Relaxed structures: PbSeO3

Films of PbSeO3 with (001) faces were cut to different thicknesses. Each has the bulk's composition, and bare surfaces. The in-plane lattice was held at the bulk's, and all atoms relaxed.

PbSeO3 (P21/m), relaxed in PBE:
{"group": "P2_1/m", "cell": {"a": 4.599, "b": 5.673, "c": 6.794, "beta": 107.58}, "sites": [["O", "2e", 0.295, 0.25, 0.8931], ["O", "4f", 0.2024, 0.5169, 0.333], ["Pb", "2e", 0.3776, 0.75, 0.6949], ["Se", "2e", 0.092, 0.75, 0.1599]]}

The (001) surface of PbSeO3 (P21/m), 6.4 Å film, relaxed in PBE:
10
Lattice="4.5991 0.0001 0 -0.0001 5.6725 0 0 0 17.9662" pbc="T T F"
O 1.691 1.418 6.656
Se 0.021 1.418 6.789
O 4.347 0.106 7.939
O 4.347 2.731 7.939
Pb 2.258 4.254 7.901
O 2.209 2.942 10.028
O 2.209 5.567 10.028
Pb 4.298 1.418 10.066
Se 1.936 4.254 11.177
O 0.265 4.254 11.31

The (001) surface of PbSeO3 (P21/m), 12.8 Å film, relaxed in PBE:
20
Lattice="4.5991 0.0001 0 -0.0001 5.6725 0 0 0 24.38" pbc="T T F"
O 1.698 1.418 6.634
Se 0.021 1.418 6.745
Pb 2.286 4.254 7.79
O 4.34 0.092 7.872
O 4.34 2.744 7.872
O 2.238 2.949 9.966
O 2.238 5.559 9.966
Pb 4.27 1.418 10.078
Se 2.069 4.254 11.122
O 0.41 4.254 11.446
O 3.503 1.418 12.934
Se 1.844 1.418 13.258
Pb 4.242 4.254 14.302
O 1.675 0.113 14.414
O 1.675 2.723 14.414
O 4.172 2.928 16.508
O 4.172 5.581 16.508
Pb 1.627 1.418 16.59
Se 3.892 4.254 17.635
O 2.215 4.254 17.746

The (001) surface of PbSeO3 (P21/m), 19.2 Å film, relaxed in PBE (doubtful: the cells may differ in a second way, such as a distortion that only some of them made, so their differences needn't come from the stated change):
30
Lattice="4.5991 0.0001 0 -0.0001 5.6725 0 0 0 30.7938" pbc="T T F"
O 1.663 1.649 6.54
Se 4.582 1.364 6.674
Pb 2.032 3.874 7.615
O 4.209 2.762 7.656
O 4.449 0.112 7.864
O 1.971 2.941 9.828
O 2.206 5.577 10.042
Pb 4.343 1.104 10.112
Se 1.923 4.19 11.039
O 0.258 4.428 11.355
O 3.559 1.406 12.941
Se 1.885 1.432 13.21
Pb 4.252 4.271 14.179
O 1.674 0.109 14.334
O 1.69 2.755 14.33
O 4.179 2.916 16.464
O 4.196 5.563 16.46
Pb 1.617 1.401 16.614
Se 3.985 4.24 17.584
O 2.311 4.266 17.852
O 1.013 1.244 19.439
Se 3.946 1.482 19.755
Pb 1.527 4.568 20.682
O 3.664 0.095 20.752
O 3.898 2.731 20.965
O 1.42 5.56 22.93
O 1.66 2.91 23.137
Pb 3.837 1.798 23.179
Se 1.287 4.308 24.12
O 4.206 4.023 24.254
